Ni2AuIn4 (R-3m)

The starting structure is a calculated one from the Alexandria database (agm002168926).

r2SCAN: meta-GGA DFT, gave the structure
HSE06: hybrid DFT, relaxed for itself
PBEsol: plane-wave DFT, relaxed for itself
SevenNet-0: machine-learned potential, relaxed for itself

Computing times, on virtual CPUs of a shared AMD EPYC server
Method | k-points | One run
r2SCAN | 11×11×11 | 2.2 min on 1 CPU
PBEsol | 11×11×11 | 93 s on 1 CPU
r2SCAN (second run) | 11×11×11 | 2.4 min on 2 CPUs
HSE06 | 9×9×9 | 42 s on 16 CPUs
SevenNet-0 | n/a | under 1 s on 1 CPU
PBEsol+DMFT (w2dynamics) | 10×10×10 | not given
One run is the wall time to compute the 7-atom cell from scratch, at fixed geometry with those k-points, plus any analysis of its bands, orbitals and charges, which differs between methods. DMFT's k-points and times are for primitive cells, which can have fewer atoms, and one run covers its bands and all the iterations of its loop.

The properties listed below are for a state with no moment on Ni. HSE06 tends to make a metal's bands too wide and its moments too large, so a GGA is often nearer to measurement. The density of states is a broadened average over interpolated bands, and can be 20% or more from the value at the Fermi level itself.

Formation energy (eV/atom): r2SCAN gives −0.172, HSE06 gives −0.169, PBEsol gives −0.139, SevenNet-0 gives −0.164
Volume per atom (Å³): r2SCAN gives 19.70, HSE06 gives 19.76, PBEsol gives 19.34, SevenNet-0 gives 20.01
Bulk modulus (GPa): r2SCAN gives 92, PBEsol gives 95, SevenNet-0 gives 81
Density of states at E_F (states/eV per atom): r2SCAN gives 0.47, HSE06 gives 0.36, PBEsol gives 0.48
Shear modulus (GPa): r2SCAN gives 29, PBEsol gives 29, SevenNet-0 gives 20
Debye temperature from elasticity (K): r2SCAN gives 220, PBEsol gives 219, SevenNet-0 gives 184
Highest phonon at Γ (cm⁻¹): PBEsol gives 192, SevenNet-0 gives 177

It has no band gap in r2SCAN, and the states at the Fermi level are mainly In p and Ni d. It has none in HSE06 either. Dynamical mean-field theory (PBEsol+DMFT in w2dynamics; U = 8.5 eV and J = 0.93 eV on Ni d) describes the paramagnet at 600 K. Such results depend on U and J. The paramagnet is a Fermi liquid. It has a mass enhancement of 1.1 and no large unscreened d moment.

At 0 K, PBEsol finds no imaginary vibration at the zone centre.

Trigonal, R-3m (No. 166, hexagonal axes), with a = 4.202 Å, c = 27.055 Å
Ni 6c (0, 0, 0.0971)
In 6c (0, 0, 0.1985), 6c (0, 0, 0.3902)
Au 3a (0, 0, 0)